Relaxed structures: CaTi2O5

Films of CaTi2O5 with (010) faces were cut to different thicknesses. Each has the bulk's composition, and bare surfaces. Indices refer to the conventional cell of the ordered crystal (Pmmn). The in-plane lattice was held at the bulk's, and all atoms relaxed.

CaTi2O5 (Pmmn), relaxed in PBE (Quantum ESPRESSO):
{"group": "Pmmn", "origin": 2, "cell": {"a": 3.605, "b": 11.74, "c": 5.038}, "sites": [["Ca", "2b", 0.25, 0.75, 0.8753], ["O", "2a", 0.25, 0.25, 0.444], ["O", "4e", 0.25, 0.1305, 0.9275], ["O", "4e", 0.25, 0.5748, 0.5414], ["Ti", "4e", 0.25, 0.0999, 0.5949]]}

The (010) surface of CaTi2O5 (Pmmn), 5.9 Å film, relaxed in PBE (Quantum ESPRESSO):
8
Lattice="5.0375 0 0 0 3.605 0 0 0 17.1222" pbc="T T F"
O 2.557 1.803 6.358
Ti 2.095 0 6.825
O 0.407 0 7.172
O 2.848 0 8.561
Ca 4.521 1.803 8.561
O 0.407 0 9.951
Ti 2.095 0 10.297
O 2.557 1.803 10.764

The (010) surface of CaTi2O5 (Pmmn), 11.8 Å film, relaxed in PBE (Quantum ESPRESSO):
16
Lattice="5.0375 0 0 0 3.605 0 0 0 23.004" pbc="T T F"
O 2.564 1.803 6.379
Ti 2.079 0 6.833
O 0.383 0 7.156
Ca 4.457 1.803 8.491
O 2.823 0 8.555
O 0.386 0 9.953
Ti 2.054 0 10.332
O 2.736 1.803 10.626
O 2.302 0 12.378
Ti 2.984 1.803 12.672
O 4.651 1.803 13.051
O 2.214 1.803 14.449
Ca 0.581 0 14.513
O 4.655 1.803 15.848
Ti 2.958 1.803 16.171
O 2.473 0 16.625

The (010) surface of CaTi2O5 (Pmmn), 17.6 Å film, relaxed in PBE (Quantum ESPRESSO):
24
Lattice="5.0375 0 0 0 3.605 0 0 0 28.8858" pbc="T T F"
O 2.568 1.803 6.384
Ti 2.082 0 6.836
O 0.385 0 7.158
Ca 4.459 1.803 8.493
O 2.825 0 8.559
O 0.387 0 9.955
Ti 2.055 0 10.334
O 2.734 1.803 10.629
O 2.306 0 12.383
Ti 2.994 1.803 12.68
O 4.67 1.803 13.039
Ca 0.625 0 14.443
O 2.234 1.803 14.443
O 4.67 1.803 15.847
Ti 2.994 1.803 16.206
O 2.306 0 16.503
O 2.734 1.803 18.256
Ti 2.055 0 18.552
O 0.387 0 18.93
O 2.825 0 20.327
Ca 4.459 1.803 20.393
O 0.385 0 21.728
Ti 2.082 0 22.05
O 2.568 1.803 22.502
